Relaxed structures: Nb3V2N5

In Nb3V2N5, one N atom in 20 (next to 3 Nb and 3 V) was replaced by O, P or As. All runs used one cell of 40 atoms, in which the atoms and the lattice relaxed.

Nb3V2N5 (P-6m2), relaxed in r2SCAN:
{"group": "P-6m2", "cell": {"a": 2.878, "c": 13.908}, "sites": [["N", "1a", 0, 0, 0], ["N", "2g", 0, 0, 0.1867], ["N", "2g", 0, 0, 0.3958], ["Nb", "1d", "1/3", "2/3", 0.5], ["Nb", "2h", "1/3", "2/3", 0.2911], ["V", "2h", "1/3", "2/3", 0.0933]]}

Nb3V2N5 (P-6m2), relaxed in r2SCAN+D3(BJ):
{"group": "P-6m2", "cell": {"a": 2.866, "c": 13.864}, "sites": [["N", "1a", 0, 0, 0], ["N", "2g", 0, 0, 0.1865], ["N", "2g", 0, 0, 0.3957], ["Nb", "1d", "1/3", "2/3", 0.5], ["Nb", "2h", "1/3", "2/3", 0.291], ["V", "2h", "1/3", "2/3", 0.0932]]}

Nb3V2N5 (P-6m2), relaxed in HSE06:
{"group": "P-6m2", "cell": {"a": 2.857, "c": 13.819}, "sites": [["N", "1a", 0, 0, 0], ["N", "2g", 0, 0, 0.1864], ["N", "2g", 0, 0, 0.3957], ["Nb", "1d", "1/3", "2/3", 0.5], ["Nb", "2h", "1/3", "2/3", 0.2911], ["V", "2h", "1/3", "2/3", 0.0933]]}

Nb3V2N5 (P-6m2), relaxed in HSE12s:
{"group": "P-6m2", "cell": {"a": 2.85, "c": 13.768}, "sites": [["N", "1a", 0, 0, 0], ["N", "2g", 0, 0, 0.186], ["N", "2g", 0, 0, 0.3956], ["Nb", "1d", "1/3", "2/3", 0.5], ["Nb", "2h", "1/3", "2/3", 0.2909], ["V", "2h", "1/3", "2/3", 0.0931]]}

O substituting for N (next to 3 Nb and 3 V) in Nb3V2N5 (P-6m2), 1 in 20, relaxed in r2SCAN:
{"group": "P3m1", "cell": {"a": 5.755, "c": 13.925}, "sites": [["N", "1a", 0, 0, 0.0012], ["N", "1a", 0, 0, 0.3955], ["N", "1a", 0, 0, 0.6041], ["N", "1a", 0, 0, 0.8134], ["N", "3d", 0.0005, 0.5003, 0.1871], ["N", "3d", 0.0008, 0.5004, 0.3954], ["N", "3d", 0.0012, 0.5006, 0], ["N", "3d", 0.5, 0, 0.8132], ["N", "3d", 0.5, 0, 0.604], ["Nb", "1c", "2/3", "1/3", 0.2911], ["Nb", "1c", "2/3", "1/3", 0.5003], ["Nb", "1c", "2/3", "1/3", 0.7089], ["Nb", "3d", 0.1666, 0.3332, 0.5003], ["Nb", "3d", 0.1667, 0.3333, 0.709], ["Nb", "3d", 0.1677, 0.3354, 0.2922], ["O", "1a", 0, 0, 0.188], ["V", "1c", "2/3", "1/3", 0.0931], ["V", "1c", "2/3", "1/3", 0.9062], ["V", "3d", 0.1666, 0.3332, 0.9064], ["V", "3d", 0.1694, 0.3387, 0.0918]]}

O substituting for N (next to 3 Nb and 3 V) in Nb3V2N5 (P-6m2), 1 in 20, relaxed in PBEsol:
{"group": "P3m1", "cell": {"a": 5.72, "c": 13.841}, "sites": [["N", "1a", 0, 0, 0.0011], ["N", "1a", 0, 0, 0.3956], ["N", "1a", 0, 0, 0.6041], ["N", "1a", 0, 0, 0.8135], ["N", "3d", 0.0006, 0.5003, 0.1869], ["N", "3d", 0.0009, 0.5004, 0.3955], ["N", "3d", 0.0012, 0.5006, 0.9999], ["N", "3d", 0.5, 0, 0.8133], ["N", "3d", 0.5, 0, 0.604], ["Nb", "1c", "2/3", "1/3", 0.2911], ["Nb", "1c", "2/3", "1/3", 0.5002], ["Nb", "1c", "2/3", "1/3", 0.7089], ["Nb", "3d", 0.1666, 0.3332, 0.5003], ["Nb", "3d", 0.1667, 0.3333, 0.709], ["Nb", "3d", 0.1676, 0.3353, 0.2921], ["O", "1a", 0, 0, 0.1876], ["V", "1c", "2/3", "1/3", 0.0931], ["V", "1c", "2/3", "1/3", 0.9063], ["V", "3d", 0.1666, 0.3332, 0.9064], ["V", "3d", 0.169, 0.3381, 0.092]]}

O substituting for N (next to 3 Nb and 3 V) in Nb3V2N5 (P-6m2), 1 in 20, relaxed in r2SCAN+D3(BJ):
{"group": "P3m1", "cell": {"a": 5.732, "c": 13.882}, "sites": [["N", "1a", 0, 0, 0.0012], ["N", "1a", 0, 0, 0.3955], ["N", "1a", 0, 0, 0.6041], ["N", "1a", 0, 0, 0.8136], ["N", "3d", 0.0004, 0.5002, 0.1869], ["N", "3d", 0.0008, 0.5004, 0.3954], ["N", "3d", 0.0011, 0.5005, 0], ["N", "3d", 0.5, 0, 0.8134], ["N", "3d", 0.5, 0, 0.604], ["Nb", "1c", "2/3", "1/3", 0.291], ["Nb", "1c", "2/3", "1/3", 0.5003], ["Nb", "1c", "2/3", "1/3", 0.709], ["Nb", "3d", 0.1666, 0.3332, 0.5003], ["Nb", "3d", 0.1667, 0.3333, 0.709], ["Nb", "3d", 0.1677, 0.3354, 0.2921], ["O", "1a", 0, 0, 0.1877], ["V", "1c", "2/3", "1/3", 0.093], ["V", "1c", "2/3", "1/3", 0.9063], ["V", "3d", 0.1666, 0.3332, 0.9065], ["V", "3d", 0.1693, 0.3385, 0.0918]]}

O substituting for N (next to 3 Nb and 3 V) in Nb3V2N5 (P-6m2), 1 in 20, relaxed in HSE06:
{"group": "P3m1", "cell": {"a": 5.716, "c": 13.831}, "sites": [["N", "1a", 0, 0, 0.0011], ["N", "1a", 0, 0, 0.3955], ["N", "1a", 0, 0, 0.6041], ["N", "1a", 0, 0, 0.8135], ["N", "3d", 0, 0.5, 0.8133], ["N", "3d", 0.0004, 0.5002, 0.1871], ["N", "3d", 0.0008, 0.5004, 0.3954], ["N", "3d", 0.0012, 0.5006, 0.9999], ["N", "3d", 0.5, 0.0001, 0.604], ["Nb", "1c", "2/3", "1/3", 0.2911], ["Nb", "1c", "2/3", "1/3", 0.5003], ["Nb", "1c", "2/3", "1/3", 0.7089], ["Nb", "3d", 0.1666, 0.3332, 0.5003], ["Nb", "3d", 0.1667, 0.3333, 0.709], ["Nb", "3d", 0.1677, 0.3354, 0.2922], ["O", "1a", 0, 0, 0.1883], ["V", "1c", "2/3", "1/3", 0.0931], ["V", "1c", "2/3", "1/3", 0.9062], ["V", "3d", 0.1666, 0.3332, 0.9064], ["V", "3d", 0.1695, 0.3391, 0.0917]]}

O substituting for N (next to 3 Nb and 3 V) in Nb3V2N5 (P-6m2), 1 in 20, relaxed in HSE12s:
{"group": "P3m1", "cell": {"a": 5.703, "c": 13.774}, "sites": [["N", "1a", 0, 0, 0.0012], ["N", "1a", 0, 0, 0.3953], ["N", "1a", 0, 0, 0.6042], ["N", "1a", 0, 0, 0.8139], ["N", "3d", 0.0001, 0.5, 0.8137], ["N", "3d", 0.0002, 0.5001, 0.1866], ["N", "3d", 0.0008, 0.5004, 0.3952], ["N", "3d", 0.001, 0.5005, 0], ["N", "3d", 0.5, 0, 0.6041], ["Nb", "1c", "2/3", "1/3", 0.2908], ["Nb", "1c", "2/3", "1/3", 0.5003], ["Nb", "1c", "2/3", "1/3", 0.7092], ["Nb", "3d", 0.1666, 0.3333, 0.5003], ["Nb", "3d", 0.1667, 0.3333, 0.7092], ["Nb", "3d", 0.1677, 0.3354, 0.2919], ["O", "1a", 0, 0, 0.188], ["V", "1c", "2/3", "1/3", 0.0929], ["V", "1c", "2/3", "1/3", 0.9064], ["V", "3d", 0.1667, 0.3334, 0.9067], ["V", "3d", 0.1697, 0.3394, 0.0914]]}

P substituting for N (next to 3 Nb and 3 V) in Nb3V2N5 (P-6m2), 1 in 20, relaxed in r2SCAN:
{"group": "P3m1", "cell": {"a": 5.806, "c": 14.015}, "sites": [["N", "1a", 0, 0, 0.3995], ["N", "1a", 0, 0, 0.6053], ["N", "1a", 0, 0, 0.8113], ["N", "1a", 0, 0, 0.9935], ["N", "3d", 0.0049, 0.5025, 0.1872], ["N", "3d", 0.5002, 0.0004, 0.6053], ["N", "3d", 0.5003, 0.0006, 0.812], ["N", "3d", 0.5009, 0.0017, 0.9971], ["N", "3d", 0.5018, 0.0036, 0.3995], ["Nb", "1c", "2/3", "1/3", 0.2918], ["Nb", "1c", "2/3", "1/3", 0.5021], ["Nb", "1c", "2/3", "1/3", 0.7091], ["Nb", "3d", 0.1663, 0.3326, 0.5024], ["Nb", "3d", 0.1668, 0.3336, 0.7089], ["Nb", "3d", 0.1716, 0.3433, 0.2965], ["P", "1a", 0, 0, 0.1811], ["V", "1c", "2/3", "1/3", 0.093], ["V", "1c", "2/3", "1/3", 0.9056], ["V", "3d", 0.1654, 0.3308, 0.9046], ["V", "3d", 0.1789, 0.3578, 0.089]]}

P substituting for N (next to 3 Nb and 3 V) in Nb3V2N5 (P-6m2), 1 in 20, relaxed in PBEsol:
{"group": "P3m1", "cell": {"a": 5.768, "c": 13.93}, "sites": [["N", "1a", 0, 0, 0.3993], ["N", "1a", 0, 0, 0.6053], ["N", "1a", 0, 0, 0.8115], ["N", "1a", 0, 0, 0.9944], ["N", "3d", 0.0046, 0.5023, 0.1872], ["N", "3d", 0.5002, 0.0004, 0.6053], ["N", "3d", 0.5003, 0.0005, 0.812], ["N", "3d", 0.5011, 0.0022, 0.9969], ["N", "3d", 0.502, 0.0039, 0.3998], ["Nb", "1c", "2/3", "1/3", 0.2919], ["Nb", "1c", "2/3", "1/3", 0.5022], ["Nb", "1c", "2/3", "1/3", 0.709], ["Nb", "3d", 0.1663, 0.3327, 0.5024], ["Nb", "3d", 0.1668, 0.3336, 0.7089], ["Nb", "3d", 0.1717, 0.3435, 0.2966], ["P", "1a", 0, 0, 0.1813], ["V", "1c", "2/3", "1/3", 0.093], ["V", "1c", "2/3", "1/3", 0.9054], ["V", "3d", 0.1655, 0.331, 0.9045], ["V", "3d", 0.1788, 0.3575, 0.0888]]}

P substituting for N (next to 3 Nb and 3 V) in Nb3V2N5 (P-6m2), 1 in 20, relaxed in r2SCAN+D3(BJ):
{"group": "P3m1", "cell": {"a": 5.782, "c": 13.969}, "sites": [["N", "1a", 0, 0, 0.3994], ["N", "1a", 0, 0, 0.6054], ["N", "1a", 0, 0, 0.8115], ["N", "1a", 0, 0, 0.9939], ["N", "3d", 0.0048, 0.5024, 0.187], ["N", "3d", 0.5002, 0.0004, 0.6054], ["N", "3d", 0.5003, 0.0006, 0.8122], ["N", "3d", 0.501, 0.002, 0.997], ["N", "3d", 0.5018, 0.0037, 0.3995], ["Nb", "1c", "2/3", "1/3", 0.2918], ["Nb", "1c", "2/3", "1/3", 0.5021], ["Nb", "1c", "2/3", "1/3", 0.7091], ["Nb", "3d", 0.1663, 0.3327, 0.5023], ["Nb", "3d", 0.1668, 0.3336, 0.709], ["Nb", "3d", 0.1716, 0.3432, 0.2964], ["P", "1a", 0, 0, 0.181], ["V", "1c", "2/3", "1/3", 0.0929], ["V", "1c", "2/3", "1/3", 0.9056], ["V", "3d", 0.1655, 0.3309, 0.9046], ["V", "3d", 0.1787, 0.3575, 0.0889]]}

P substituting for N (next to 3 Nb and 3 V) in Nb3V2N5 (P-6m2), 1 in 20, relaxed in HSE06:
{"group": "P3m1", "cell": {"a": 5.764, "c": 13.929}, "sites": [["N", "1a", 0, 0, 0.3994], ["N", "1a", 0, 0, 0.6054], ["N", "1a", 0, 0, 0.8118], ["N", "1a", 0, 0, 0.9938], ["N", "3d", 0.0057, 0.5029, 0.1869], ["N", "3d", 0.5002, 0.0003, 0.6054], ["N", "3d", 0.5003, 0.0006, 0.8123], ["N", "3d", 0.5007, 0.0014, 0.997], ["N", "3d", 0.5017, 0.0033, 0.3994], ["Nb", "1c", "2/3", "1/3", 0.2917], ["Nb", "1c", "2/3", "1/3", 0.5021], ["Nb", "1c", "2/3", "1/3", 0.7091], ["Nb", "3d", 0.1663, 0.3326, 0.5024], ["Nb", "3d", 0.1668, 0.3335, 0.709], ["Nb", "3d", 0.1716, 0.3432, 0.2966], ["P", "1a", 0, 0, 0.1806], ["V", "1c", "2/3", "1/3", 0.0927], ["V", "1c", "2/3", "1/3", 0.9056], ["V", "3d", 0.1655, 0.331, 0.9046], ["V", "3d", 0.1787, 0.3575, 0.089]]}

P substituting for N (next to 3 Nb and 3 V) in Nb3V2N5 (P-6m2), 1 in 20, relaxed in HSE12s:
{"group": "P3m1", "cell": {"a": 5.749, "c": 13.878}, "sites": [["N", "1a", 0, 0, 0.3994], ["N", "1a", 0, 0, 0.6055], ["N", "1a", 0, 0, 0.812], ["N", "1a", 0, 0, 0.9935], ["N", "3d", 0.0061, 0.5031, 0.1866], ["N", "3d", 0.5002, 0.0004, 0.6055], ["N", "3d", 0.5004, 0.0007, 0.8127], ["N", "3d", 0.5005, 0.0011, 0.997], ["N", "3d", 0.5017, 0.0033, 0.3993], ["Nb", "1c", "2/3", "1/3", 0.2914], ["Nb", "1c", "2/3", "1/3", 0.5021], ["Nb", "1c", "2/3", "1/3", 0.7093], ["Nb", "3d", 0.1663, 0.3326, 0.5025], ["Nb", "3d", 0.1668, 0.3335, 0.7092], ["Nb", "3d", 0.1716, 0.3432, 0.2965], ["P", "1a", 0, 0, 0.1801], ["V", "1c", "2/3", "1/3", 0.0925], ["V", "1c", "2/3", "1/3", 0.9058], ["V", "3d", 0.1654, 0.3308, 0.9047], ["V", "3d", 0.179, 0.3579, 0.0889]]}

As substituting for N (next to 3 Nb and 3 V) in Nb3V2N5 (P-6m2), 1 in 20, relaxed in r2SCAN:
{"group": "P3m1", "cell": {"a": 5.82, "c": 14.061}, "sites": [["As", "1a", 0, 0, 0.1802], ["N", "1a", 0, 0, 0.4008], ["N", "1a", 0, 0, 0.6057], ["N", "1a", 0, 0, 0.8105], ["N", "1a", 0, 0, 0.9913], ["N", "3d", 0.0055, 0.5028, 0.1877], ["N", "3d", 0.5003, 0.0006, 0.6057], ["N", "3d", 0.5004, 0.0009, 0.8115], ["N", "3d", 0.5007, 0.0013, 0.9962], ["N", "3d", 0.5018, 0.0036, 0.4007], ["Nb", "1c", "2/3", "1/3", 0.2922], ["Nb", "1c", "2/3", "1/3", 0.5028], ["Nb", "1c", "2/3", "1/3", 0.7091], ["Nb", "3d", 0.1663, 0.3325, 0.5032], ["Nb", "3d", 0.1668, 0.3336, 0.7089], ["Nb", "3d", 0.173, 0.3459, 0.2986], ["V", "1c", "2/3", "1/3", 0.093], ["V", "1c", "2/3", "1/3", 0.9051], ["V", "3d", 0.1651, 0.3302, 0.9037], ["V", "3d", 0.1826, 0.3651, 0.0871]]}

As substituting for N (next to 3 Nb and 3 V) in Nb3V2N5 (P-6m2), 1 in 20, relaxed in PBEsol:
{"group": "P3m1", "cell": {"a": 5.782, "c": 13.977}, "sites": [["As", "1a", 0, 0, 0.1804], ["N", "1a", 0, 0, 0.4006], ["N", "1a", 0, 0, 0.6057], ["N", "1a", 0, 0, 0.8107], ["N", "1a", 0, 0, 0.9923], ["N", "3d", 0.0052, 0.5026, 0.1875], ["N", "3d", 0.5003, 0.0006, 0.6057], ["N", "3d", 0.5004, 0.0008, 0.8115], ["N", "3d", 0.501, 0.0019, 0.9959], ["N", "3d", 0.502, 0.004, 0.4009], ["Nb", "1c", "2/3", "1/3", 0.2923], ["Nb", "1c", "2/3", "1/3", 0.5029], ["Nb", "1c", "2/3", "1/3", 0.709], ["Nb", "3d", 0.1663, 0.3326, 0.5032], ["Nb", "3d", 0.1668, 0.3336, 0.7088], ["Nb", "3d", 0.1731, 0.3462, 0.2988], ["V", "1c", "2/3", "1/3", 0.093], ["V", "1c", "2/3", "1/3", 0.9049], ["V", "3d", 0.1652, 0.3304, 0.9036], ["V", "3d", 0.1823, 0.3646, 0.0868]]}

As substituting for N (next to 3 Nb and 3 V) in Nb3V2N5 (P-6m2), 1 in 20, relaxed in r2SCAN+D3(BJ):
{"group": "P3m1", "cell": {"a": 5.795, "c": 14.015}, "sites": [["As", "1a", 0, 0, 0.1801], ["N", "1a", 0, 0, 0.4006], ["N", "1a", 0, 0, 0.6057], ["N", "1a", 0, 0, 0.8108], ["N", "1a", 0, 0, 0.9918], ["N", "3d", 0.0054, 0.5027, 0.1874], ["N", "3d", 0.5003, 0.0006, 0.6057], ["N", "3d", 0.5004, 0.0008, 0.8117], ["N", "3d", 0.5008, 0.0017, 0.9961], ["N", "3d", 0.5019, 0.0037, 0.4006], ["Nb", "1c", "2/3", "1/3", 0.2921], ["Nb", "1c", "2/3", "1/3", 0.5028], ["Nb", "1c", "2/3", "1/3", 0.7091], ["Nb", "3d", 0.1663, 0.3325, 0.5032], ["Nb", "3d", 0.1668, 0.3336, 0.7089], ["Nb", "3d", 0.1729, 0.3459, 0.2985], ["V", "1c", "2/3", "1/3", 0.093], ["V", "1c", "2/3", "1/3", 0.9051], ["V", "3d", 0.1652, 0.3303, 0.9037], ["V", "3d", 0.1823, 0.3647, 0.087]]}

As substituting for N (next to 3 Nb and 3 V) in Nb3V2N5 (P-6m2), 1 in 20, relaxed in HSE06:
{"group": "P3m1", "cell": {"a": 5.777, "c": 13.973}, "sites": [["As", "1a", 0, 0, 0.18], ["N", "1a", 0, 0, 0.4006], ["N", "1a", 0, 0, 0.6058], ["N", "1a", 0, 0, 0.811], ["N", "1a", 0, 0, 0.9917], ["N", "3d", 0.0066, 0.5033, 0.1873], ["N", "3d", 0.5002, 0.0005, 0.6057], ["N", "3d", 0.5004, 0.0008, 0.9961], ["N", "3d", 0.5004, 0.0008, 0.8118], ["N", "3d", 0.5017, 0.0034, 0.4005], ["Nb", "1c", "2/3", "1/3", 0.292], ["Nb", "1c", "2/3", "1/3", 0.5028], ["Nb", "1c", "2/3", "1/3", 0.7091], ["Nb", "3d", 0.1663, 0.3325, 0.5033], ["Nb", "3d", 0.1668, 0.3336, 0.7089], ["Nb", "3d", 0.1729, 0.3458, 0.2987], ["V", "1c", "2/3", "1/3", 0.0927], ["V", "1c", "2/3", "1/3", 0.9051], ["V", "3d", 0.1653, 0.3305, 0.9037], ["V", "3d", 0.1821, 0.3643, 0.0871]]}

As substituting for N (next to 3 Nb and 3 V) in Nb3V2N5 (P-6m2), 1 in 20, relaxed in HSE12s:
{"group": "P3m1", "cell": {"a": 5.763, "c": 13.923}, "sites": [["As", "1a", 0, 0, 0.1795], ["N", "1a", 0, 0, 0.4006], ["N", "1a", 0, 0, 0.6059], ["N", "1a", 0, 0, 0.8112], ["N", "1a", 0, 0, 0.9914], ["N", "3d", 0.007, 0.5035, 0.187], ["N", "3d", 0.5002, 0.0003, 0.9961], ["N", "3d", 0.5002, 0.0005, 0.6058], ["N", "3d", 0.5005, 0.0009, 0.8122], ["N", "3d", 0.5017, 0.0034, 0.4004], ["Nb", "1c", "2/3", "1/3", 0.2918], ["Nb", "1c", "2/3", "1/3", 0.5028], ["Nb", "1c", "2/3", "1/3", 0.7093], ["Nb", "3d", 0.1663, 0.3325, 0.5033], ["Nb", "3d", 0.1668, 0.3336, 0.7091], ["Nb", "3d", 0.1729, 0.3458, 0.2985], ["V", "1c", "2/3", "1/3", 0.0925], ["V", "1c", "2/3", "1/3", 0.9052], ["V", "3d", 0.1652, 0.3304, 0.9038], ["V", "3d", 0.1824, 0.3648, 0.087]]}
